Computed properties of BaCaGe2O6 (Fm-3m)

This crystal was derived from SrGeO3 (Pm-3m) by replacing 50% of the Sr by Ba in an ordered pattern, then replacing Sr by Ca.

We optimised the atoms and lattice with plane-wave r2SCAN in our DFT code, keeping the symmetry. For comparison we relaxed it with the hybrid HSE06 (our DFT code) and PBEsol (our DFT code).

Computing times, on virtual CPUs of a shared AMD EPYC server
Method | k-points | One run
r2SCAN (our DFT code) | 7×7×7 | 29 s on 1 CPU
r2SCAN (VASP) | 7×7×7 | not given
PBEsol (our DFT code) | 7×7×7 | 21 s on 1 CPU
SCAN (VASP) | 7×7×7 | not given
HLE17 (VASP) | 7×7×7 | not given
HSE06 (our DFT code) | 3×3×3 | 37 s on 1 CPU
HSE12 (VASP) | 3×3×3 | not given
RPA@r2SCAN (VASP) | n/a | not given
One run is the wall time to compute the 10-atom cell from scratch, at fixed geometry with those k-points, plus any analysis of its bands, orbitals and charges, which differs between methods. Semilocal runs correct the energies, forces and stresses of HSE06 (our DFT code) and HSE12 (VASP) for a coarse k-mesh, and a single run's time leaves them out. The RPA's time for a cell covers about twenty starts of its program, on the primitive cell and several k-meshes, which count as one run.

A machine-learned potential finds that this structure, once disturbed, distorts and gains at least 10 meV per atom. The HSE06 k-mesh is coarse, which can put its gap about 0.1 eV off.

The crystal is cubic (Fm-3m). Its primitive cell in POSCAR format:
BaCaGe2O6
1.0
3.8306 0 3.8306
0 3.8306 3.8306
-3.8306 0 3.8306
O Ge Ba Ca
6 2 1 1
Direct
0 0.5 0
0.5 0.5 0.5
0.5 0 0
0 0 0.5
0 0.5 0.5
0.5 0.5 0
0.25 0.5 0.75
0.75 0.5 0.25
0 0 0
0.5 0 0.5

Ge has 6 O at 1.92 Å.

Property | r2SCAN | HSE06 | PBEsol
Band gap (eV) | 0.69 | 1.81 | 0.02
Formation energy (eV/atom) | −2.332 | −2.169 | −2.233
Volume per atom (Å³) | 11.24 | 11.17 | 11.23
Bulk modulus (GPa) | n/a | n/a | 175
Harmonic-mean electron mass (m_e) | 0.150 | 0.186 | n/a
Harmonic-mean hole mass (m_e) | n/a | 0.93 | n/a

In r2SCAN the gap is direct; the valence edge is mainly O p; the conduction edge is mainly Ge s and O s. The hybrid HSE12 in the program VASP disagrees on the band gap, giving 2.48 eV. The cohesive energies that follow leave out zero-point motion and spin-orbit coupling. Auxiliary-field quantum Monte Carlo (AFQMC, in our DFT code with VASP) gives a cohesive energy of 5.22 ± 0.08 eV/atom at the r2SCAN geometry, while PBEsol gives 5.51, r2SCAN gives 5.20, Hartree-Fock gives 3.06 and the RPA on Hartree-Fock's orbitals gives 4.75.

At 0 K, r2SCAN finds it unstable, with imaginary vibration at the zone centre (down to 137i cm⁻¹). The RPA's numerical error is about 5 meV per atom in a crystal with a clear gap and 15 in one without, or at times three times that, so it doesn't resolve smaller differences. In RPA@r2SCAN (VASP), at the r2SCAN geometry, this crystal's formation energy from the elements is −2.385 eV/atom.